Crystal record: Pt3Au2Ga2 (R-3m)

This crystal was built from Pd3Au2Ga2 (C2/m) by replacing Pd by Pt.

The DFT code relaxed the cell in PBEsol, with the DFT code's soft PAW datasets, plane waves to 420 eV, Gaussian smearing of 0.1 eV. A copy was also relaxed with the hybrid HSE06, the machine-learned potential PET-OMat-S and r2SCAN.

Computing times, on virtual CPUs of a shared AMD EPYC server
Method | k-points | One run
PBEsol | 10×10×5 | 74 s on 1 CPU
r2SCAN | 10×10×5 | 65 s on 1 CPU
HISS | 8×8×4 | 64 s on 4 CPUs
HSE06 | 8×8×4 | 57 s on 6 CPUs
PET-OMat-S | n/a | under 1 s on 1 CPU
One run is the wall time to compute the 7-atom cell from scratch, at fixed geometry with those k-points, plus any analysis of its bands, orbitals and charges, which differs between methods.

HSE06 tends to make a metal's bands too wide and its moments too large, so a GGA is often nearer to measurement. The density of states is a broadened average over interpolated bands, and can be 20% or more from the value at the Fermi level itself.

The crystal is trigonal (R-3m). Its primitive cell in POSCAR format:
Pt3Au2Ga2
1.0
-1.2826 -2.1534 -3.5022
-1.2826 2.1534 -3.5022
7.4811 0 -0.0918
Ga Pt Au
2 3 2
Direct
0.3919 0.3919 0.1758
0.6081 0.6081 0.8242
0 0 0
0.2657 0.2657 0.7971
0.7343 0.7343 0.2029
0.1344 0.1344 0.4033
0.8656 0.8656 0.5967

Formation energy (eV/atom): PBEsol gives −0.325, HSE06 gives −0.436, PET-OMat-S gives −0.342, r2SCAN gives −0.344
Volume per atom (Å³): PBEsol gives 16.19, HSE06 gives 16.51, PET-OMat-S gives 17.03, r2SCAN gives 16.55
Bulk modulus (GPa): PBEsol gives 171, HSE06 gives 157, PET-OMat-S gives 143, r2SCAN gives 163
Density of states at E_F (states/eV per atom): PBEsol gives 0.41, HSE06 gives 0.36, r2SCAN gives 0.39
Shear modulus (GPa): PBEsol gives 28, HSE06 gives 30, PET-OMat-S gives 22, r2SCAN gives 26
Debye temperature from elasticity (K): PBEsol gives 175, HSE06 gives 181, PET-OMat-S gives 157, r2SCAN gives 167

It has no band gap in PBEsol. It has none in HISS or HSE06 either.

At 0 K, PBEsol finds no imaginary vibration at the zone centre.